Relaxed structures: Ga6N3P2As

One point defect at a time was put into Ga6N3P2As: N vacancy (site 1 of 3); N vacancy (site 2 of 3); Ga vacancy (site 4 of 6). The perfect cell has 24 atoms. Its lattice was held, and the atoms relaxed.

A neutral N vacancy (site 1 of 3) in Ga6N3P2As (Pm), 24-atom cell, relaxed in r2SCAN:
23
Lattice="0 7.0934 0 6.1554 3.5467 0.0528 -0.0739 3.5467 -8.6038" pbc="T T T"
N 2.014 7.118 -7.904
N 2.014 10.615 -7.904
As 5.095 8.867 -7.832
As 5.023 12.414 -7.782
Ga 1.901 7.12 -5.919
Ga 1.901 10.613 -5.919
Ga 5.263 8.867 -5.461
Ga 5.305 12.414 -5.421
N 1.066 5.32 -5.243
N 1.095 8.867 -5.14
P 3.962 7.083 -4.774
P 3.962 10.651 -4.774
Ga 1.157 5.32 -3.289
Ga 1.206 8.867 -3.118
Ga 3.77 3.488 -2.433
Ga 3.77 7.152 -2.433
P 0.03 3.577 -2.308
P 0.03 7.064 -2.308
N 2.875 8.867 -1.963
Ga 2.959 5.32 -0.15
Ga 2.811 1.773 0.02
Ga 0.301 3.586 -0.03
Ga 0.301 7.054 -0.03

A neutral N vacancy (site 1 of 3) in Ga6N3P2As (Pm), 24-atom cell, relaxed in PBEsol:
23
Lattice="0 7.0706 0 6.1555 3.5353 0.0547 -0.0769 3.5353 -8.5826" pbc="T T T"
N 2.004 7.1 -7.892
N 2.004 10.577 -7.892
As 5.075 8.838 -7.782
As 4.999 12.373 -7.759
Ga 1.903 7.097 -5.908
Ga 1.903 10.579 -5.908
Ga 5.307 8.838 -5.395
Ga 5.316 12.373 -5.397
N 1.102 5.303 -5.224
N 1.103 8.838 -5.13
P 3.967 7.064 -4.761
P 3.967 10.612 -4.761
Ga 1.296 5.303 -3.248
Ga 1.184 8.838 -3.106
Ga 3.736 3.493 -2.419
Ga 3.736 7.113 -2.419
P 0.003 3.591 -2.329
P 0.003 7.015 -2.329
N 2.846 8.838 -1.96
Ga 0.3 3.571 -0.059
Ga 2.943 5.303 -0.148
Ga 0.3 7.035 -0.059
Ga 2.787 1.768 0.016

A neutral N vacancy (site 1 of 3) in Ga6N3P2As (Pm), 24-atom cell, relaxed in r2SCAN+D3(BJ):
23
Lattice="0 7.0643 0 6.1313 3.5321 0.0579 -0.0811 3.5321 -8.5636" pbc="T T T"
N 2.001 7.093 -7.871
N 2.001 10.567 -7.871
As 5.063 8.83 -7.783
As 4.989 12.362 -7.741
Ga 1.89 7.093 -5.893
Ga 1.89 10.568 -5.893
Ga 5.245 8.83 -5.416
Ga 5.28 12.362 -5.389
N 1.067 5.298 -5.219
N 1.089 8.83 -5.119
P 3.94 7.053 -4.745
P 3.94 10.608 -4.745
Ga 1.187 5.298 -3.263
Ga 1.197 8.83 -3.103
Ga 3.744 3.482 -2.412
Ga 3.744 7.114 -2.412
P 0.022 3.566 -2.303
P 0.022 7.03 -2.303
N 2.856 8.83 -1.952
Ga 2.95 5.298 -0.157
Ga 2.796 1.766 0.022
Ga 0.297 3.571 -0.035
Ga 0.297 7.025 -0.035

A neutral N vacancy (site 2 of 3) in Ga6N3P2As (Pm), 24-atom cell, relaxed in r2SCAN:
23
Lattice="0 7.0934 0 6.1554 3.5467 0.0528 -0.0739 3.5467 -8.6038" pbc="T T T"
N 1.98 7.121 -7.935
N 1.98 10.613 -7.935
As 5.008 12.414 -7.83
As 5.061 8.867 -7.7
Ga 1.859 7.218 -5.934
Ga 1.859 10.516 -5.934
Ga 5.219 5.32 -5.454
Ga 5.68 8.867 -5.33
N 1.024 8.867 -5.162
P 3.983 7.182 -4.893
P 3.983 10.552 -4.893
Ga 1.222 8.867 -3.161
Ga 1.194 5.32 -2.904
Ga 3.791 3.531 -2.602
Ga 3.791 7.11 -2.602
P -0.016 3.505 -2.294
P -0.016 7.135 -2.294
N 2.952 5.32 -2.007
N 2.903 8.867 -2.024
Ga 2.813 1.773 -0.027
Ga 0.241 3.535 -0.017
Ga 2.873 5.32 -0.01
Ga 0.241 7.105 -0.017

A neutral N vacancy (site 2 of 3) in Ga6N3P2As (Pm), 24-atom cell, relaxed in PBEsol:
23
Lattice="0 7.0706 0 6.1555 3.5353 0.0547 -0.0769 3.5353 -8.5826" pbc="T T T"
N 1.973 7.094 -7.918
N 1.973 10.582 -7.918
As 4.99 12.373 -7.792
As 5.035 8.838 -7.621
Ga 1.854 7.185 -5.914
Ga 1.854 10.492 -5.914
Ga 5.217 5.303 -5.41
Ga 5.803 8.838 -5.268
N 1.022 8.838 -5.149
P 3.999 7.2 -4.897
P 3.999 10.477 -4.897
Ga 1.221 8.838 -3.156
Ga 1.198 5.303 -2.935
Ga 3.775 3.518 -2.604
Ga 3.775 7.087 -2.604
P 6.119 7.03 -2.241
P 6.119 10.646 -2.241
N 2.947 5.303 -2.011
N 2.892 8.838 -2.018
Ga 2.799 1.768 -0.03
Ga 0.242 3.513 -0.027
Ga 2.857 5.303 -0.018
Ga 0.242 7.093 -0.027

A neutral N vacancy (site 2 of 3) in Ga6N3P2As (Pm), 24-atom cell, relaxed in r2SCAN+D3(BJ):
23
Lattice="0 7.0643 0 6.1313 3.5321 0.0579 -0.0811 3.5321 -8.5636" pbc="T T T"
N 1.965 7.09 -7.892
N 1.965 10.571 -7.892
As 4.977 12.362 -7.784
As 5.032 8.83 -7.66
Ga 1.84 7.182 -5.898
Ga 1.84 10.478 -5.898
Ga 5.191 5.298 -5.416
Ga 5.668 8.83 -5.302
N 1.013 8.83 -5.136
P 3.96 7.157 -4.867
P 3.96 10.503 -4.867
Ga 1.217 8.83 -3.143
Ga 1.199 5.298 -2.923
Ga 3.775 3.515 -2.582
Ga 3.775 7.081 -2.582
P -0.016 3.497 -2.29
P -0.016 7.099 -2.29
N 2.941 5.298 -1.995
N 2.889 8.83 -2.007
Ga 2.798 1.766 -0.019
Ga 0.241 3.523 -0.022
Ga 2.859 5.298 -0.004
Ga 0.241 7.073 -0.022

A neutral Ga vacancy (site 4 of 6) in Ga6N3P2As (Pm), 24-atom cell, relaxed in r2SCAN:
23
Lattice="0 7.0934 0 6.1554 3.5467 0.0528 -0.0739 3.5467 -8.6038" pbc="T T T"
Ga 0.107 7.191 -8.545
Ga 0.107 10.542 -8.545
N 1.916 7.138 -7.917
As 4.961 8.867 -7.857
N 1.916 10.595 -7.917
As 4.804 12.414 -7.036
Ga 1.895 7.174 -5.88
Ga 1.895 10.559 -5.88
Ga 5.331 8.867 -5.497
N 1.107 5.32 -5.185
P 4.101 6.931 -5.1
N 1.357 8.867 -5.053
P 4.101 10.803 -5.1
Ga 1.203 5.32 -3.192
Ga 1.244 8.867 -3.13
Ga 3.86 3.602 -2.676
Ga 3.86 7.039 -2.676
P 0.005 3.577 -2.248
P 0.005 7.063 -2.248
N 2.92 5.32 -2.092
N 2.993 8.867 -2.045
Ga 2.759 5.32 -0.085
Ga 2.819 1.773 0.013

A neutral Ga vacancy (site 4 of 6) in Ga6N3P2As (Pm), 24-atom cell, relaxed in PBEsol:
23
Lattice="0 7.0706 0 6.1555 3.5353 0.0547 -0.0769 3.5353 -8.5826" pbc="T T T"
Ga 0.109 7.18 -8.528
Ga 0.109 10.497 -8.528
N 1.92 7.109 -7.9
N 1.92 10.567 -7.9
As 4.953 8.838 -7.829
As 4.808 12.373 -6.988
Ga 1.895 7.141 -5.872
Ga 1.895 10.536 -5.872
Ga 5.321 8.838 -5.463
N 1.106 5.303 -5.18
P 4.102 6.881 -5.081
N 1.361 8.838 -5.054
P 4.102 10.795 -5.081
Ga 1.206 5.303 -3.189
Ga 1.247 8.838 -3.13
Ga 3.847 3.587 -2.661
Ga 3.847 7.019 -2.661
P -0.003 3.563 -2.251
P -0.003 7.043 -2.251
N 2.912 5.303 -2.082
N 2.99 8.838 -2.042
Ga 2.755 5.303 -0.081
Ga 2.826 1.768 0.014

A neutral Ga vacancy (site 4 of 6) in Ga6N3P2As (Pm), 24-atom cell, relaxed in r2SCAN+D3(BJ):
23
Lattice="0 7.0643 0 6.1313 3.5321 0.0579 -0.0811 3.5321 -8.5636" pbc="T T T"
Ga 0.096 7.167 -8.499
Ga 0.096 10.494 -8.499
N 1.904 7.106 -7.879
N 1.904 10.555 -7.879
As 4.932 8.83 -7.816
As 4.78 12.362 -7.002
Ga 1.884 7.143 -5.851
Ga 1.884 10.518 -5.851
Ga 5.306 8.83 -5.463
N 1.103 5.298 -5.164
P 4.086 6.896 -5.073
P 4.086 10.765 -5.073
N 1.337 8.83 -5.033
Ga 1.198 5.298 -3.178
Ga 1.232 8.83 -3.115
Ga 3.841 3.585 -2.659
Ga 3.841 7.011 -2.659
P 0 3.564 -2.235
P 0 7.032 -2.235
N 2.906 5.298 -2.079
N 2.98 8.83 -2.035
Ga 2.748 5.298 -0.081
Ga 2.806 1.766 0.015
